Relaxed structures: Ti3CrMo2N6

Biaxial strain was applied to Ti3CrMo2N6 in the (0001) plane. Positive strain is tensile. Indices refer to the conventional cell of the ordered crystal (P-6). The atoms and the rest of the lattice relaxed, so that the only stress is the imposed one.

Ti3CrMo2N6 (P-6), -1.5% biaxial strain in the (0001) plane, spin-polarized, relaxed in PBEsol (VASP):
{"group": "P-6", "cell": {"a": 4.925, "c": 5.575}, "sites": [["Cr", "1a", 0, 0, 0], ["Mo", "1c", "1/3", "2/3", 0], ["Mo", "1d", "1/3", "2/3", 0.5], ["N", "6l", 0.0543, 0.3281, 0.2428], ["Ti", "1b", 0, 0, 0.5], ["Ti", "2i", "2/3", "1/3", 0.2513]]}

Ti3CrMo2N6 (P-6), -0.75% biaxial strain in the (0001) plane, spin-polarized, relaxed in PBEsol (VASP):
{"group": "P-6", "cell": {"a": 4.962, "c": 5.552}, "sites": [["Cr", "1a", 0, 0, 0], ["Mo", "1c", "1/3", "2/3", 0], ["Mo", "1d", "1/3", "2/3", 0.5], ["N", "6l", 0.0536, 0.3284, 0.243], ["Ti", "1b", 0, 0, 0.5], ["Ti", "2i", "2/3", "1/3", 0.2512]]}

Ti3CrMo2N6 (P-6), +0.75% biaxial strain in the (0001) plane, spin-polarized, relaxed in PBEsol (VASP):
{"group": "P-6", "cell": {"a": 5.037, "c": 5.512}, "sites": [["Cr", "1a", 0, 0, 0], ["Mo", "1c", "1/3", "2/3", 0], ["Mo", "1d", "1/3", "2/3", 0.5], ["N", "6l", 0.0522, 0.329, 0.2435], ["Ti", "1b", 0, 0, 0.5], ["Ti", "2i", "2/3", "1/3", 0.251]]}

Ti3CrMo2N6 (P-6), +1.5% biaxial strain in the (0001) plane, spin-polarized, relaxed in PBEsol (VASP):
{"group": "P-6", "cell": {"a": 5.075, "c": 5.495}, "sites": [["Cr", "1a", 0, 0, 0], ["Mo", "1c", "1/3", "2/3", 0], ["Mo", "1d", "1/3", "2/3", 0.5], ["N", "6l", 0.0517, 0.3294, 0.2438], ["Ti", "1b", 0, 0, 0.5], ["Ti", "2i", "2/3", "1/3", 0.2509]]}

Ti3CrMo2N6 (P-6), +1.5% biaxial strain in the (0001) plane, other dimensions held, spin-polarized, relaxed in PBEsol (VASP):
{"group": "P-6", "cell": {"a": 5.075, "c": 5.531}, "sites": [["Cr", "1a", 0, 0, 0], ["Mo", "1c", "1/3", "2/3", 0], ["Mo", "1d", "1/3", "2/3", 0.5], ["N", "6l", 0.0519, 0.3297, 0.2437], ["Ti", "1b", 0, 0, 0.5], ["Ti", "2i", "2/3", "1/3", 0.251]]}
